Relaxed structures: GeSe2

Sheets with different numbers of (0001) layers were taken from layered GeSe2, stacked as in the bulk. Each sheet stands free in vacuum, and its atoms and in-plane lattice relaxed.

GeSe2 (P-3m1), relaxed in optB86b-vdW (VASP):
{"group": "P-3m1", "cell": {"a": 3.627, "c": 6.056}, "sites": [["Ge", "1a", 0, 0, 0], ["Se", "2d", "1/3", "2/3", 0.2533]]}

GeSe2 (P-3m1), relaxed in r2SCAN+D3(BJ) (VASP):
{"group": "P-3m1", "cell": {"a": 3.593, "c": 6.131}, "sites": [["Ge", "1a", 0, 0, 0], ["Se", "2d", "1/3", "2/3", 0.2427]]}

GeSe2 (P-3m1), relaxed in optB88-vdW (CP2K):
{"group": "P-3m1", "cell": {"a": 3.688, "c": 6.096}, "sites": [["Ge", "1a", 0, 0, 0], ["Se", "2d", "1/3", "2/3", 0.2524]]}

A sheet of GeSe2 (P-3m1), 1 layer, relaxed in optB86b-vdW (VASP):
3
Lattice="3.6069 0 0 -1.8035 3.1237 0 0 0 16.0353" pbc="T T F"
Se 0 2.082 6.484
Ge 0 0 8.018
Se 1.803 1.041 9.552

A sheet of GeSe2 (P-3m1), 1 layer, relaxed in optB88-vdW (CP2K):
3
Lattice="3.6579 0 0 -1.8289 3.1678 0 0 0 16.0353" pbc="T T F"
Se 0 2.112 6.475
Ge 0 0 8.018
Se 1.829 1.056 9.561

A sheet of GeSe2 (P-3m1), 2 layers, relaxed in optB86b-vdW (VASP):
6
Lattice="3.6201 0 0 -1.81 3.1351 0 0 0 21.968" pbc="T T F"
Se 0 2.09 6.443
Ge 0 0 7.971
Se 1.81 1.045 9.506
Se 0 2.09 12.462
Ge 0 0 13.998
Se 1.81 1.045 15.525

A sheet of GeSe2 (P-3m1), 2 layers, relaxed in optB88-vdW (CP2K):
6
Lattice="3.6704 0 0 -1.8352 3.1786 0 0 0 21.968" pbc="T T F"
Se 0 2.119 6.378
Ge 0 0 7.919
Se 1.835 1.06 9.463
Se 0 2.119 12.505
Ge 0 0 14.049
Se 1.835 1.06 15.59

A sheet of GeSe2 (P-3m1), 4 layers, relaxed in PBE+D3(BJ) (Quantum ESPRESSO):
12
Lattice="3.5951 0 0 -1.7976 3.1135 0 0 0 33.8335" pbc="T T F"
Se 0 2.076 6.478
Ge 0 0 7.996
Se 1.798 1.038 9.516
Se 0 2.076 12.406
Ge 0 0 13.925
Se 1.798 1.038 15.443
Se 0 2.076 18.391
Ge 0 0 19.909
Se 1.798 1.038 21.428
Se 0 2.076 24.318
Ge 0 0 25.838
Se 1.798 1.038 27.356

A sheet of GeSe2 (P-3m1), 4 layers, relaxed in optB86b-vdW (VASP):
12
Lattice="3.622 0 0 -1.811 3.1367 0 0 0 33.8335" pbc="T T F"
Se 0 2.091 6.28
Ge 0 0 7.809
Se 1.811 1.046 9.344
Se 0 2.091 12.321
Ge 0 0 13.856
Se 1.811 1.046 15.39
Se 0 2.091 18.443
Ge 0 0 19.977
Se 1.811 1.046 21.513
Se 0 2.091 24.49
Ge 0 0 26.025
Se 1.811 1.046 27.554

A sheet of GeSe2 (P-3m1), 4 layers, relaxed in r2SCAN+D3(BJ) (VASP):
12
Lattice="3.5912 0 0 -1.7956 3.1101 0 0 0 33.8335" pbc="T T F"
Se 0 2.073 6.202
Ge 0 0 7.691
Se 1.796 1.037 9.18
Se 0 2.073 12.351
Ge 0 0 13.84
Se 1.796 1.037 15.328
Se 0 2.073 18.505
Ge 0 0 19.994
Se 1.796 1.037 21.483
Se 0 2.073 24.653
Ge 0 0 26.142
Se 1.796 1.037 27.631

A sheet of GeSe2 (P-3m1), 4 layers, relaxed in optB88-vdW (CP2K):
12
Lattice="3.6809 0 0 -1.8404 3.1877 0 0 0 33.8335" pbc="T T F"
Se 0 2.125 6.244
Ge 0 0 7.782
Se 1.84 1.063 9.323
Se 0 2.125 12.325
Ge 0 0 13.866
Se 1.84 1.063 15.406
Se 0 2.125 18.427
Ge 0 0 19.968
Se 1.84 1.063 21.508
Se 0 2.125 24.51
Ge 0 0 26.052
Se 1.84 1.063 27.59
